Relaxed structures: ScN

One point defect at a time was put into ScN: N vacancy; Sc vacancy; C interstitial. The perfect cell has 32 atoms. Its lattice was held, and the atoms relaxed.

A neutral N vacancy in ScN (Fm-3m), 32-atom cell, relaxed in PBEsol (VASP):
{"group": "Im-3m", "cell": {"a": 8.945}, "sites": [["N", "6b", 0, 0, 0.5], ["N", "24h", 0, 0.2489, 0.2489], ["Sc", "8c", 0.25, 0.25, 0.25], ["Sc", "12d", 0, 0.25, 0.5], ["Sc", "12e", 0, 0, 0.2582]]}

A neutral Sc vacancy in ScN (Fm-3m), 32-atom cell, relaxed in PBEsol (VASP):
{"group": "Im-3m", "cell": {"a": 8.945}, "sites": [["N", "8c", 0.25, 0.25, 0.25], ["N", "12d", 0, 0.25, 0.5], ["N", "12e", 0, 0, 0.2639], ["Sc", "6b", 0, 0, 0.5], ["Sc", "24h", 0, 0.2468, 0.2468]]}

A neutral C interstitial in ScN (Fm-3m), 32-atom cell, relaxed in PBEsol (VASP):
33
Lattice="4.4726 -4.4726 4.4726 4.4726 4.4726 -4.4726 -4.4726 4.4726 4.4726" pbc="T T T"
Sc 2.236 2.242 -2.236
N 2.236 4.47 -2.236
Sc 4.395 4.485 -2.236
N 0.021 0.004 0.021
N 4.452 0.004 0.021
Sc 6.709 -0.003 0.038
Sc 4.478 2.241 -0.006
N 6.709 2.199 0.02
N 2.236 2.268 -0.02
Sc 2.236 4.471 -0.038
Sc 0.006 6.714 0.006
N 2.237 6.67 -0.022
C 2.23 -0.599 2.23
Sc 4.55 0.012 2.236
N 2.245 0.593 2.245
Sc -2.236 2.242 2.236
N -0.02 2.268 2.236
N 4.495 2.27 2.236
Sc 2.235 2.499 2.235
N -2.236 4.47 2.236
Sc -0.038 4.471 2.236
N 2.236 4.456 2.236
Sc 2.237 6.413 2.237
N -0.022 6.67 2.237
Sc -2.236 4.485 4.395
Sc 4.467 -2.232 4.467
N 0.021 0.004 4.452
Sc 2.236 0.012 4.55
N 4.452 0.004 4.452
Sc -0.006 2.241 4.478
N 2.236 2.27 4.495
Sc 0.038 -0.003 6.709
N 0.02 2.199 6.709
